Crystal record: Y9Zn2Ga (Cmmm)

This crystal was derived from Y3Zn (P4/mmm) by replacing 33.3% of the Zn by Ga in an ordered pattern.

We optimised the atoms and lattice with plane-wave r2SCAN, keeping the symmetry. For comparison we relaxed it with the hybrid HSE06 and PBEsol.

Computing times, on virtual CPUs of a shared AMD EPYC server
Method | k-points | One run
r2SCAN | 6×6×4 | 1.7 min on 1 CPU
PBEsol | 6×6×4 | 47 s on 1 CPU
r2SCAN (second run) | 6×6×4 | 74 s on 1 CPU
HSE06 | 6×6×4 | 74 s on 8 CPUs
One run is the wall time to compute the 12-atom cell from scratch, at fixed geometry with those k-points, plus any analysis of its bands, orbitals and charges, which differs between methods.

HSE06 tends to make a metal's bands too wide and its moments too large, so a GGA is often nearer to measurement. The density of states is a broadened average over interpolated bands, and can be 20% or more from the value at the Fermi level itself.

The crystal is orthorhombic (Cmmm). Its primitive cell in fractional coordinates:
a, b, c = 5.044, 7.987, 8.904 Å; α, β, γ = 90°, 90°, 71.59°
Ga 0 0 0.5
Zn 0.3307 0.3385 0.5
Zn 0.6693 0.6615 0.5
Y 0 0 0
Y 0.3336 0.3328 0
Y 0.6664 0.6672 0
Y 0.1663 0.6674 0.6983
Y 0.5 0 0.6988
Y 0.8337 0.3326 0.6983
Y 0.1663 0.6674 0.3017
Y 0.5 0 0.3012
Y 0.8337 0.3326 0.3017

Formation energy (eV/atom): r2SCAN gives −0.232, HSE06 gives −0.236, PBEsol gives −0.212
Volume per atom (Å³): r2SCAN gives 28.36, HSE06 gives 28.71, PBEsol gives 26.61
Bulk modulus (GPa): r2SCAN gives 47, HSE06 gives 49, PBEsol gives 49
Density of states within 0.4 eV of E_F (states/eV per atom): r2SCAN gives 1.17, HSE06 gives 0.94, PBEsol gives 1.22
Shear modulus (GPa): r2SCAN gives 28, HSE06 gives 32, PBEsol gives 28

It has no band gap in r2SCAN, and the states at the Fermi level are mainly Y d. It has none in HSE06 either.

At 0 K, PBEsol finds no imaginary vibration at the zone centre. Its r2SCAN energy of mixing from Y3Zn and Y3Ga in the P4/mmm structure is −4 meV/atom.